Relaxed structures: CaPtAuAl2

Films of CaPtAuAl2 with (100) faces were cut to different thicknesses. Each has the bulk's composition, and bare surfaces. Indices refer to the conventional cell of the ordered crystal (P4/nmm). The in-plane lattice was held at the bulk's, and all atoms relaxed.

The (100) surface of CaPtAuAl2 (P4/nmm), 4.3 Å film, relaxed in r2SCAN:
10
Lattice="4.3176 0 0 0 10.4178 0 0 0 15.141" pbc="T T F"
Ca 0 8.452 6.04
Al 0 1.481 6.398
Au 2.159 0.203 6.561
Al 2.159 4.457 7.095
Pt 2.159 6.915 7.403
Pt 0 3.503 7.738
Al 0 5.961 8.046
Au 0 10.214 8.58
Al 2.159 8.936 8.743
Ca 2.159 1.966 9.101

The (100) surface of CaPtAuAl2 (P4/nmm), 4.3 Å film, relaxed in PBEsol:
10
Lattice="4.2825 0 0 0 10.4431 0 0 0 15.141" pbc="T T F"
Ca 0 8.471 6.064
Al 0 1.498 6.397
Au 2.141 0.197 6.579
Al 2.141 4.465 7.059
Pt 2.141 6.929 7.389
Pt 0 3.514 7.752
Al 0 5.978 8.082
Au 0 10.246 8.562
Al 2.141 8.945 8.744
Ca 2.141 1.972 9.077

The (100) surface of CaPtAuAl2 (P4/nmm), 6.4 Å film, relaxed in r2SCAN:
15
Lattice="4.3176 0 0 0 10.4178 0 0 0 17.282" pbc="T T F"
Al 0 1.361 6.291
Au 2.159 0.071 6.499
Pt 0 3.829 6.615
Al 2.159 5.062 6.691
Ca 0 7.873 6.65
Au 0 0.047 8.641
Ca 2.159 2.522 8.641
Al 0 5.225 8.641
Pt 2.159 6.659 8.641
Al 2.159 9.114 8.641
Al 2.159 5.062 10.591
Ca 0 7.873 10.632
Pt 0 3.829 10.667
Au 2.159 0.071 10.783
Al 0 1.361 10.991

The (100) surface of CaPtAuAl2 (P4/nmm), 6.4 Å film, relaxed in PBEsol:
15
Lattice="4.2825 0 0 0 10.4431 0 0 0 17.282" pbc="T T F"
Al 0 1.37 6.297
Au 2.141 0.06 6.513
Pt 0 3.826 6.636
Al 2.141 5.072 6.69
Ca 0 7.894 6.673
Au 0 0.059 8.641
Ca 2.141 2.542 8.641
Al 0 5.25 8.641
Pt 2.141 6.681 8.641
Al 2.141 9.129 8.641
Pt 0 3.826 10.646
Al 2.141 5.072 10.592
Ca 0 7.894 10.609
Au 2.141 0.06 10.769
Al 0 1.37 10.985

The (100) surface of CaPtAuAl2 (P4/nmm), 8.6 Å film, relaxed in r2SCAN:
20
Lattice="4.3176 0 0 0 10.4178 0 0 0 19.423" pbc="T T F"
Al 0 1.391 6.243
Au 2.159 0.106 6.514
Pt 0 3.833 6.642
Al 2.159 5.046 6.653
Ca 0 7.835 6.668
Au 0 0.019 8.579
Ca 2.159 2.557 8.613
Pt 2.159 6.606 8.587
Al 0 5.212 8.724
Al 2.159 9.058 8.655
Al 2.159 5.206 10.699
Al 0 1.359 10.768
Pt 0 3.812 10.836
Ca 0 7.861 10.81
Au 2.159 10.399 10.844
Ca 2.159 2.583 12.755
Al 0 5.372 12.77
Pt 2.159 6.584 12.781
Au 0 10.312 12.909
Al 2.159 9.027 13.18

The (100) surface of CaPtAuAl2 (P4/nmm), 8.6 Å film, relaxed in PBEsol:
20
Lattice="4.2825 0 0 0 10.4431 0 0 0 19.423" pbc="T T F"
Al 0 1.384 6.274
Au 2.141 0.078 6.56
Al 2.141 5.049 6.648
Pt 0 3.819 6.661
Ca 0 7.85 6.705
Au 0 0.009 8.6
Ca 2.141 2.577 8.609
Pt 2.141 6.611 8.585
Al 0 5.22 8.726
Al 2.141 9.051 8.679
Al 0 1.392 10.744
Al 2.141 5.223 10.697
Pt 0 3.832 10.838
Ca 0 7.866 10.814
Au 2.141 10.434 10.823
Ca 2.141 2.593 12.718
Al 0 5.394 12.775
Pt 2.141 6.624 12.762
Au 0 10.365 12.863
Al 2.141 9.059 13.149
